Relaxed structures: TiNbGe

Films of TiNbGe were cut with (100) or (101) faces. Each has the bulk's composition, and bare surfaces. Indices refer to the conventional cell of the ordered crystal (P4/nmm). The in-plane lattice was held at the bulk's, and all atoms relaxed.

TiNbGe (P4/nmm), relaxed in PBEsol:
{"group": "P4/nmm", "origin": 2, "cell": {"a": 3.617, "c": 7.324}, "sites": [["Ge", "2c", 0.25, 0.25, 0.2639], ["Nb", "2c", 0.25, 0.25, 0.6306], ["Ti", "2a", 0.25, 0.75, 0]]}

The (100) surface of TiNbGe (P4/nmm), 10.8 Å film, relaxed in r2SCAN:
18
Lattice="3.6488 0 0 0 7.3641 0 0 0 22.0401" pbc="T T F"
Ti 0 0.21 6.269
Ge 1.824 5.483 6.338
Nb 1.824 2.851 6.722
Ti 1.824 0.028 8.178
Nb 0 4.653 8.219
Ge 0 1.931 8.323
Ge 1.824 5.438 10.07
Ti 0 7.363 10.11
Nb 1.824 2.728 10.166
Ti 1.824 0.001 11.93
Nb 0 4.636 11.874
Ge 0 1.926 11.97
Ge 1.824 5.433 13.718
Nb 1.824 2.711 13.821
Ti 0 7.336 13.862
Nb 0 4.513 15.318
Ge 0 1.881 15.702
Ti 1.824 7.154 15.771

The (100) surface of TiNbGe (P4/nmm), 10.8 Å film, relaxed in PBEsol:
18
Lattice="3.6168 0 0 0 7.3243 0 0 0 22.0401" pbc="T T F"
Ti 0 0.239 6.31
Ge 1.808 5.459 6.371
Nb 1.808 2.832 6.757
Ti 1.808 0.028 8.203
Ge 0 1.922 8.35
Nb 0 4.625 8.25
Ge 1.808 5.408 10.078
Ti 0 7.322 10.117
Nb 1.808 2.715 10.169
Ti 1.808 0.003 11.923
Nb 0 4.61 11.871
Ge 0 1.916 11.962
Ge 1.808 5.402 13.69
Nb 1.808 2.699 13.79
Ti 0 7.297 13.837
Nb 0 4.492 15.283
Ge 0 1.865 15.669
Ti 1.808 7.086 15.73

The (101) surface of TiNbGe (P4/nmm), 9.7 Å film, relaxed in r2SCAN:
18
Lattice="8.2184 0 0 0 3.6488 0 0 0 21.9526" pbc="T T F"
Ti 6.929 0 6.734
Nb 1.851 0 6.954
Ge 4.35 0 7.407
Ge 0.212 1.824 7.751
Ti 5.974 1.824 8.49
Nb 2.718 1.824 8.887
Nb 8.211 0 9.765
Ti 5.036 0 10.11
Ge 2.457 0 10.919
Ge 6.739 1.824 11.033
Ti 4.16 1.824 11.843
Nb 0.984 1.824 12.187
Nb 6.477 0 13.066
Ti 3.222 0 13.463
Ge 0.765 0 14.201
Ge 4.845 1.824 14.546
Nb 7.345 1.824 14.999
Ti 2.267 1.824 15.219

The (101) surface of TiNbGe (P4/nmm), 9.7 Å film, relaxed in PBEsol:
18
Lattice="8.1686 0 0 0 3.6168 0 0 0 21.9526" pbc="T T F"
Ti 6.881 0 6.77
Nb 1.813 0 6.982
Ge 4.307 0 7.417
Ge 0.196 1.808 7.798
Ti 5.923 1.808 8.51
Nb 2.69 1.808 8.91
Nb 0.001 0 9.775
Ti 4.998 0 10.113
Ge 2.445 0 10.92
Ge 6.695 1.808 11.032
Ti 4.142 1.808 11.839
Nb 0.971 1.808 12.178
Nb 6.451 0 13.043
Ti 3.217 0 13.443
Ge 0.776 0 14.155
Ge 4.833 1.808 14.535
Nb 7.328 1.808 14.971
Ti 2.259 1.808 15.183
